Relaxed structures: Cs2Al2As2O7

In Cs2Al2As2O7, one O atom in 14 (site 2 of 3) was replaced by N, F or Cl. All runs used one cell of 26 atoms, in which the atoms and the lattice relaxed.

Cs2Al2As2O7 (C2), relaxed in r2SCAN (VASP):
{"group": "C2", "cell": {"a": 11.438, "b": 8.916, "c": 5.49, "beta": 118.68}, "sites": [["Al", "4c", 0.1624, 0.0622, 0.1624], ["As", "4c", 0.2008, 0.8834, 0.7008], ["Cs", "2a", 0, 0.6566, 0], ["Cs", "2b", 0, 0.3023, 0.5], ["O", "2a", 0, 0.9994, 0], ["O", "4c", 0.1616, 0.2604, 0.1616], ["O", "4c", 0.246, 0.4998, 0.4896], ["O", "4c", 0.2461, 0.4998, 0.0026]]}

Cs2Al2As2O7 (started in C2), relaxed in PBEsol (GPAW) (doubtful: it relaxed to a cell whose proportions differ from the given one's by over 8%):
{"group": "Imm2", "cell": {"a": 5.511, "b": 9.866, "c": 9.042}, "sites": [["Al", "4d", 0, 0.1652, 0.0611], ["As", "4d", 0, 0.298, 0.3858], ["Cs", "2a", 0, 0, 0.6616], ["Cs", "2b", 0, 0.5, 0.8049], ["O", "2a", 0, 0, 0.9935], ["O", "4d", 0, 0.1605, 0.258], ["O", "8e", 0.2441, 0.2385, 0.4999]]}

N substituting for O (site 2 of 3) in Cs2Al2As2O7 (C2), 1 in 14, spin-polarized, relaxed in r2SCAN (VASP):
26
Lattice="-2.7454 5.0567 -4.4807 2.7454 -5.0567 -4.4807 -8.2392 -5.0587 4.4807" pbc="T T T"
O -0.008 -1.687 -6.629
Cs -2.743 -0.013 -6.251
As -5.495 -3.008 -5.516
As 0.012 -3.045 -5.503
O -2.747 -5.058 -4.462
O -4.142 -2.492 -4.49
O -1.337 -2.515 -4.482
O 1.329 -2.458 -4.465
O -6.807 -2.445 -4.457
O -4.178 2.443 -4.457
Al -2.747 -3.422 -3.916
Al -2.755 3.351 -3.919
Cs 0 0 -3.186
Cs -5.492 -0.001 -3.048
O -2.74 -6.693 -2.147
O -8.231 -3.372 -2.148
O -2.753 -3.422 -2.147
Cs -5.496 -5.046 -1.77
As -2.744 -2.051 -1.036
As -8.252 -2.013 -1.022
N 0 0 -0.11
O -9.569 -2.601 0.015
O -4.097 -2.567 -0.01
O -6.902 -2.544 -0.001
Al -5.484 -8.409 0.562
Al -5.492 -1.637 0.565

N substituting for O (site 2 of 3) in Cs2Al2As2O7 (C2), 1 in 14, spin-polarized, relaxed in PBEsol (GPAW) (doubtful: it relaxed to a cell whose proportions differ from the given one's by over 8%):
26
Lattice="-2.7486 4.9553 -4.5531 2.7486 -4.9553 -4.5531 -8.2706 -4.9691 4.5531" pbc="T T T"
O -0.01 -1.658 -6.762
Cs -2.749 -0.02 -6.329
As 0.025 -2.979 -5.565
As -5.508 -2.946 -5.579
O -4.145 -2.363 -4.569
O -1.335 -2.397 -4.552
O -6.826 -2.33 -4.526
O -4.194 2.316 -4.526
O -1.349 2.318 -4.549
Al -2.753 -3.326 -3.989
Al -2.766 3.253 -3.992
Cs 0 0 -3.179
Cs -5.51 -0.007 -3.046
O -2.759 -6.566 -2.207
O -2.762 -3.358 -2.207
O -8.26 -3.311 -2.209
Cs -5.521 -4.949 -1.776
As -8.295 -1.99 -1.012
As -2.763 -2.023 -1.026
N 0 0 -0.154
O -6.921 -7.288 0.004
O -6.936 -2.572 0.001
O -4.126 -2.607 -0.016
O -5.51 -0.007 -0.031
Al -5.504 -8.223 0.561
Al -5.518 -1.644 0.564

F substituting for O (site 2 of 3) in Cs2Al2As2O7 (C2), 1 in 14, relaxed in r2SCAN (VASP):
26
Lattice="-2.7715 4.9353 -4.5035 2.7715 -4.9353 -4.5035 -8.3232 -4.9405 4.5035" pbc="T T T"
F 0 0 -8.849
O 0.018 -1.606 -6.633
Cs -2.856 -0.012 -6.249
As -5.499 -3.058 -5.577
As -0.037 -3.041 -5.549
O -4.192 -2.431 -4.55
O -2.776 -4.938 -4.478
O -6.875 -2.526 -4.544
O 1.353 -2.48 -4.546
O -1.358 -2.417 -4.542
Al -2.774 -3.303 -3.943
Al -2.778 3.177 -3.857
Cs 0 0 -3.193
Cs -5.547 -0.003 -3.093
O -2.794 -6.61 -2.177
O -2.757 -3.266 -2.177
O -8.341 -3.335 -2.129
Cs -5.467 -4.929 -1.746
As -2.825 -1.883 -1.073
As -8.286 -1.899 -1.045
O -9.676 -2.46 -0.043
O -6.965 -2.524 -0.039
O -4.131 -2.51 -0.047
O -1.449 -2.415 -0.041
Al -5.545 -8.118 0.647
Al -5.549 -1.637 0.561

F substituting for O (site 2 of 3) in Cs2Al2As2O7 (C2), 1 in 14, relaxed in PBEsol (GPAW) (doubtful: it relaxed to a cell whose proportions differ from the given one's by over 8%):
26
Lattice="-2.7835 4.8601 -4.5551 2.7835 -4.8601 -4.5551 -8.3598 -4.8656 4.5551" pbc="T T T"
F 0 0 -9.001
O 0.01 -1.566 -6.722
Cs -2.87 -0.003 -6.298
As -5.519 -2.995 -5.627
As -0.042 -2.984 -5.591
O 1.357 -2.374 -4.593
O -4.208 -2.326 -4.601
O -1.368 -2.314 -4.585
Al -2.789 -3.231 -3.998
Al -2.792 3.094 -3.904
Cs 0 0 -3.199
Cs -5.572 -0.003 -3.095
O -2.797 -6.484 -2.218
O -8.369 -3.3 -2.167
O -2.78 -3.242 -2.218
Cs -5.49 -4.862 -1.743
As -2.84 -1.871 -1.072
As -8.317 -1.881 -1.036
O -4.124 -7.274 -0.046
O -6.992 -2.552 -0.03
O -9.717 -2.492 -0.038
O -4.152 -2.54 -0.046
O -1.453 -2.452 -0.046
O -5.572 -0.003 -0.041
Al -5.57 -1.635 0.557
Al -5.568 -7.959 0.651

Cl substituting for O (site 2 of 3) in Cs2Al2As2O7 (C2), 1 in 14, relaxed in r2SCAN (VASP):
26
Lattice="-2.7731 5.143 -4.5718 2.7731 -5.143 -4.5718 -8.2824 -5.1227 4.5718" pbc="T T T"
O -0.046 -1.842 -6.736
Cs -2.811 -0.07 -6.395
As -5.521 -3.044 -5.661
As 0.018 -3.173 -5.525
O -4.145 -2.563 -4.657
O -1.344 -2.59 -4.561
O -1.347 2.377 -4.58
O -2.755 -5.133 -4.493
Al -2.774 -3.477 -4.001
Al -2.805 2.962 -3.865
Cs 0 0 -3.417
Cs -5.528 0.01 -3.064
O -2.687 -6.842 -2.231
O -2.822 -3.424 -2.231
O -8.236 -3.281 -2.165
Cs -5.471 -5.052 -1.823
As -2.761 -2.079 -1.089
As -8.3 -1.95 -0.953
O -4.138 -2.559 -0.085
Cl 0 0 -0.069
O -6.936 -7.5 -0.009
O -4.039 -7.479 -0.035
O -1.47 -2.786 -0.035
O -6.939 -2.532 0.011
Al -5.508 -1.645 0.571
Al -5.477 -8.085 0.707

Cl substituting for O (site 2 of 3) in Cs2Al2As2O7 (C2), 1 in 14, relaxed in PBEsol (GPAW) (doubtful: it relaxed to a cell whose proportions differ from the given one's by over 8%):
26
Lattice="-2.7872 5.0596 -4.6275 2.7872 -5.0596 -4.6275 -8.3132 -5.0335 4.6275" pbc="T T T"
O -0.047 -1.789 -6.836
Cs -2.828 -0.074 -6.435
As -5.538 -2.979 -5.711
As 0.023 -3.104 -5.584
O -4.15 -2.445 -4.715
O -4.266 2.249 -4.663
O -2.763 -5.047 -4.609
O -1.342 -2.48 -4.612
O -1.363 2.269 -4.649
Al -2.78 -3.393 -4.06
Al -2.821 2.881 -3.914
Cs 0 0 -3.41
Cs -5.55 0.013 -3.062
O -2.693 -6.714 -2.277
O -2.833 -3.379 -2.277
O -8.266 -3.244 -2.208
Cs -5.485 -4.96 -1.808
As -2.775 -2.055 -1.083
As -8.336 -1.929 -0.956
O -4.163 -2.588 -0.088
Cl 0 0 -0.11
O -6.951 -7.302 -0.021
O -4.047 -7.282 -0.035
O -6.972 -2.553 0.015
Al -5.533 -1.641 0.567
Al -5.492 -7.914 0.714
